Relaxed structures: ZrSn2Se6

In ZrSn2Se6, every Zr atom was replaced by Ti or Hf. Each began in the structure of ZrSn2Se6, and the atoms and the lattice relaxed within its symmetry.

ZrSn2Se6 (C2/m), relaxed in r2SCAN+D3(BJ) (our DFT code):
{"group": "C2/m", "cell": {"a": 14.025, "b": 3.806, "c": 9.218, "beta": 105.61}, "sites": [["Se", "4i", 0.0257, 0, 0.3048], ["Se", "4i", 0.1396, 0.5, 0.0272], ["Se", "4i", 0.1943, 0.5, 0.6389], ["Sn", "4i", 0.1655, 0.5, 0.3331], ["Zr", "2a", 0, 0, 0]]}

ZrSn2Se6 (C2/m), relaxed in r2SCAN+D3(BJ)-ATM+SOC (our DFT code):
{"group": "C2/m", "cell": {"a": 14.079, "b": 3.81, "c": 9.259, "beta": 105.84}, "sites": [["Se", "4i", 0.0261, 0, 0.3039], ["Se", "4i", 0.1393, 0.5, 0.0279], ["Se", "4i", 0.1946, 0.5, 0.6382], ["Sn", "4i", 0.1656, 0.5, 0.3332], ["Zr", "2a", 0, 0, 0]]}

ZrSn2Se6 (C2/m), relaxed in optB88-vdW (CP2K):
{"group": "C2/m", "cell": {"a": 13.91, "b": 3.885, "c": 9.34, "beta": 103.73}, "sites": [["Se", "4i", 0.0202, 0, 0.3016], ["Se", "4i", 0.1399, 0.5, 0.0221], ["Se", "4i", 0.1906, 0.5, 0.6415], ["Sn", "4i", 0.1649, 0.5, 0.3328], ["Zr", "2a", 0, 0, 0]]}

TiSn2Se6 (C2/m), relaxed in optB88-vdW (CP2K):
{"group": "C2/m", "cell": {"a": 13.685, "b": 3.826, "c": 9.178, "beta": 103.05}, "sites": [["Se", "4i", 0.0177, 0, 0.2899], ["Se", "4i", 0.1336, 0.5, 0.0154], ["Se", "4i", 0.186, 0.5, 0.6414], ["Sn", "4i", 0.1667, 0.5, 0.3277], ["Ti", "2a", 0, 0, 0]]}

HfSn2Se6 (C2/m), relaxed in rVV10 (our DFT code):
{"group": "C2/m", "cell": {"a": 13.776, "b": 3.879, "c": 9.266, "beta": 102.98}, "sites": [["Hf", "2a", 0, 0, 0], ["Se", "4i", 0.0193, 0, 0.3015], ["Se", "4i", 0.1402, 0.5, 0.0208], ["Se", "4i", 0.1884, 0.5, 0.6428], ["Sn", "4i", 0.1658, 0.5, 0.3325]]}

HfSn2Se6 (C2/m), relaxed in optB88-vdW (CP2K):
{"group": "C2/m", "cell": {"a": 13.97, "b": 3.871, "c": 9.296, "beta": 104.03}, "sites": [["Hf", "2a", 0, 0, 0], ["Se", "4i", 0.0206, 0, 0.2996], ["Se", "4i", 0.1378, 0.5, 0.0205], ["Se", "4i", 0.1906, 0.5, 0.6417], ["Sn", "4i", 0.1653, 0.5, 0.3317]]}

TiSn2Se6 (C2/m), held on the lattice of ZrSn2Se6, relaxed in r2SCAN+D3(BJ) (our DFT code):
{"group": "C2/m", "cell": {"a": 14.029, "b": 3.806, "c": 9.218, "beta": 105.63}, "sites": [["Se", "4i", 0.0245, 0, 0.2918], ["Se", "4i", 0.1303, 0.5, 0.0232], ["Se", "4i", 0.1935, 0.5, 0.6379], ["Sn", "4i", 0.1657, 0.5, 0.3296], ["Ti", "2a", 0, 0, 0]]}

TiSn2Se6 (C2/m), held on the lattice of ZrSn2Se6, relaxed in rVV10 (our DFT code):
{"group": "C2/m", "cell": {"a": 13.725, "b": 3.889, "c": 9.301, "beta": 102.77}, "sites": [["Se", "4i", 0.0185, 0, 0.2881], ["Se", "4i", 0.1327, 0.5, 0.0179], ["Se", "4i", 0.1861, 0.5, 0.6402], ["Sn", "4i", 0.1669, 0.5, 0.3287], ["Ti", "2a", 0, 0, 0]]}

TiSn2Se6 (C2/m), held on the lattice of ZrSn2Se6, relaxed in optB88-vdW (CP2K):
{"group": "C2/m", "cell": {"a": 13.91, "b": 3.885, "c": 9.339, "beta": 103.72}, "sites": [["Se", "4i", 0.0198, 0, 0.2869], ["Se", "4i", 0.1311, 0.5, 0.0181], ["Se", "4i", 0.1881, 0.5, 0.6389], ["Sn", "4i", 0.1667, 0.5, 0.328], ["Ti", "2a", 0, 0, 0]]}
